Relaxed structures: ZnO

In ZnO, every Zn atom was replaced by Mg or Cd. Each began in the structure of ZnO, and the atoms and the lattice relaxed within its symmetry.

ZnO (P63mc), relaxed in PBEsol+U (VASP):
{"group": "P6_3mc", "cell": {"a": 3.176, "c": 5.116}, "sites": [["O", "2b", "1/3", "2/3", 0.38], ["Zn", "2b", "1/3", "2/3", 0.0003]]}

ZnO (P63mc), relaxed in BLYP+D3(BJ) (SIESTA):
{"group": "P6_3mc", "cell": {"a": 3.258, "c": 5.274}, "sites": [["O", "2b", "1/3", "2/3", 0.3791], ["Zn", "2b", "1/3", "2/3", 0.0012]]}

MgO (P63mc), relaxed in PBEsol+U (VASP):
{"group": "P6_3mc", "cell": {"a": 3.301, "c": 5.013}, "sites": [["Mg", "2b", "1/3", "2/3", 0.9914], ["O", "2b", "1/3", "2/3", 0.3889]]}

CdO (P63mc), relaxed in PBEsol+U (VASP):
{"group": "P6_3mc", "cell": {"a": 3.638, "c": 5.686}, "sites": [["Cd", "2b", "1/3", "2/3", 0.9953], ["O", "2b", "1/3", "2/3", 0.385]]}

CdO (P63mc), relaxed in BLYP+D3(BJ) (SIESTA):
{"group": "P6_3mc", "cell": {"a": 3.677, "c": 5.768}, "sites": [["Cd", "2b", "1/3", "2/3", 0.9961], ["O", "2b", "1/3", "2/3", 0.3842]]}

MgO (P63mc), held on the lattice of ZnO, relaxed in PBEsol+U (VASP):
{"group": "P6_3mc", "cell": {"a": 3.176, "c": 5.116}, "sites": [["Mg", "2b", "1/3", "2/3", 0.9994], ["O", "2b", "1/3", "2/3", 0.3809]]}

MgO (P63mc), held on the lattice of ZnO, relaxed in BLYP+D3(BJ) (SIESTA):
{"group": "P6_3mc", "cell": {"a": 3.257, "c": 5.277}, "sites": [["Mg", "2b", "1/3", "2/3", 0], ["O", "2b", "1/3", "2/3", 0.3803]]}
